Relaxed structures: BiTaO4

One point defect at a time was put into BiTaO4: O vacancy (3-fold site); Ta vacancy; Bi-on-Ta antisite. The perfect cell has 24 atoms. Its lattice was held, and the atoms relaxed.

BiTaO4 (Pnc2), relaxed in r2SCAN:
{"group": "Pnc2", "cell": {"a": 5.435, "b": 5.299, "c": 5.717}, "sites": [["Bi", "2a", 0, 0, 0.0051], ["O", "4c", 0.2023, 0.6644, 0.2022], ["O", "4c", 0.3575, 0.2421, 0.4018], ["Ta", "2b", 0.5, 0, 0.6072]]}

A neutral O vacancy (3-fold site) in BiTaO4 (Pnc2), 24-atom cell, relaxed in r2SCAN:
23
Lattice="-5.4348 5.2992 0 5.4348 5.2992 0 0 5.2992 -5.7175" pbc="T T T"
Bi 0.263 5.456 -5.53
O 1.935 9.203 -5.177
O -3.359 9.29 -5.19
O -1.956 6.674 -5.128
O -1.93 11.926 -5.085
O 4.342 9.665 -4.033
O 1.141 11.426 -4.018
O -1.05 9.71 -3.936
Ta -2.702 10.564 -3.565
Ta 2.753 10.575 -3.459
Bi -0.018 13.262 -2.934
Bi 0.017 7.969 -2.823
O 1.608 4.216 -2.47
O 3.18 6.642 -2.348
O 1.956 9.273 -2.32
O -1.87 6.48 -2.247
O -1.261 8.853 -1.319
O -1.061 3.428 -1.165
O -4.241 7.111 -1.236
O 0.966 7.165 -0.98
Ta -2.664 7.886 -0.559
Ta 2.739 7.883 -0.639
Bi 0.116 5.23 -0.044

A neutral O vacancy (3-fold site) in BiTaO4 (Pnc2), 24-atom cell, relaxed in PBEsol:
23
Lattice="-5.4238 5.2691 0 5.4238 5.2691 0 0 5.2691 -5.7083" pbc="T T T"
Bi 0.231 5.439 -5.525
O 1.922 9.155 -5.153
O -3.372 9.25 -5.171
O -1.957 6.63 -5.117
O -1.926 11.851 -5.08
O 4.32 9.594 -4.037
O 1.124 11.374 -4.006
O -1.059 9.639 -3.937
Ta -2.695 10.505 -3.555
Ta 2.741 10.518 -3.46
Bi -0.032 13.164 -2.935
Bi 0.016 7.901 -2.84
O 1.62 4.194 -2.438
O -1.85 6.462 -2.252
O 3.212 6.623 -2.349
O 1.969 9.219 -2.301
O -1.236 8.816 -1.289
O -4.227 7.05 -1.244
O -1.049 3.42 -1.143
O 0.981 7.101 -1.003
Ta -2.657 7.85 -0.562
Ta 2.726 7.856 -0.64
Bi 0.103 5.195 -0.062

A neutral Ta vacancy in BiTaO4 (Pnc2), 24-atom cell, relaxed in r2SCAN:
23
Lattice="-5.4348 5.2992 0 5.4348 5.2992 0 0 5.2992 -5.7175" pbc="T T T"
Bi -5.127 10.551 -5.502
Bi -0.308 10.646 -5.502
O -3.506 9.134 -5.364
O -1.928 12.063 -5.364
O 2.08 9.401 -5.205
O 3.355 11.796 -5.205
O 0.896 6.642 -4.032
O -0.896 9.256 -4.032
O 4.444 9.546 -3.837
O 0.991 11.651 -3.837
Ta 2.717 10.598 -3.579
Bi 0 7.949 -2.805
Bi 0 2.65 -2.644
O -1.848 6.605 -2.465
O 1.848 9.293 -2.465
O 3.743 6.913 -2.28
O -3.743 8.985 -2.28
O 1.082 6.968 -1.257
O -1.082 8.929 -1.257
O -1.111 3.71 -1.073
O -4.324 6.888 -1.073
Ta 2.751 7.806 -0.701
Ta -2.751 8.091 -0.701

A neutral Ta vacancy in BiTaO4 (Pnc2), 24-atom cell, relaxed in PBEsol:
23
Lattice="-5.4238 5.2691 0 5.4238 5.2691 0 0 5.2691 -5.7083" pbc="T T T"
Bi -5.145 10.489 -5.504
Bi -0.279 10.587 -5.504
O -3.517 9.076 -5.352
O -1.907 12.001 -5.352
O 2.063 9.357 -5.189
O 3.361 11.72 -5.189
O 0.924 6.605 -4.038
O -0.924 9.202 -4.038
O 4.428 9.498 -3.831
O 0.996 11.578 -3.831
Ta 2.712 10.538 -3.566
Bi 0 7.904 -2.809
Bi 0 2.635 -2.641
O -1.853 6.586 -2.446
O 1.853 9.221 -2.446
O 3.724 6.862 -2.269
O -3.724 8.945 -2.269
O 1.082 6.895 -1.253
O -1.082 8.912 -1.253
O -1.117 3.701 -1.08
O -4.307 6.837 -1.08
Ta 2.743 7.761 -0.701
Ta -2.743 8.046 -0.701

A neutral Bi-on-Ta antisite in BiTaO4 (Pnc2), 24-atom cell, relaxed in r2SCAN:
24
Lattice="-5.4348 5.2992 0 5.4348 5.2992 0 0 5.2992 -5.7175" pbc="T T T"
O -3.526 9.201 -5.159
O -1.909 11.996 -5.159
O -1.898 6.697 -5.129
O 1.898 9.201 -5.129
O 0.987 6.231 -4.028
O -0.987 9.666 -4.028
O 4.292 9.722 -4.035
O 1.143 11.475 -4.035
Bi -2.717 10.598 -3.536
Ta 2.717 10.598 -3.427
Bi 0 7.949 -2.86
Bi 0 13.248 -2.947
O -1.938 6.583 -2.267
O 1.938 9.315 -2.267
O 1.819 3.962 -2.203
O 3.616 6.636 -2.203
O -1.083 3.552 -1.179
O -4.351 7.046 -1.179
O 1.158 7.046 -1.167
O -1.158 8.851 -1.167
Ta -2.759 7.948 -0.627
Ta 2.759 7.949 -0.627
Bi 0.096 5.261 -0.073
Bi 5.339 5.337 -0.073

A neutral Bi-on-Ta antisite in BiTaO4 (Pnc2), 24-atom cell, relaxed in PBEsol:
24
Lattice="-5.4238 5.2691 0 5.4238 5.2691 0 0 5.2691 -5.7083" pbc="T T T"
O -1.918 6.651 -5.102
O -3.564 9.146 -5.149
O 1.918 9.156 -5.102
O -1.86 11.93 -5.149
O 1.005 6.244 -4.052
O -1.005 9.564 -4.052
O 4.301 9.671 -4.017
O 1.123 11.406 -4.017
Bi -2.712 10.538 -3.52
Ta 2.712 10.538 -3.428
Bi 0 13.173 -2.959
Bi 0 7.904 -2.865
O -1.934 6.554 -2.255
O 1.934 9.254 -2.255
O 1.795 3.942 -2.176
O 3.629 6.596 -2.176
O -1.087 3.535 -1.175
O -4.337 7.003 -1.175
O 1.161 6.981 -1.176
O -1.161 8.826 -1.176
Ta -2.744 7.9 -0.622
Ta 2.744 7.907 -0.622
Bi 0.096 5.224 -0.087
Bi 5.328 5.314 -0.087
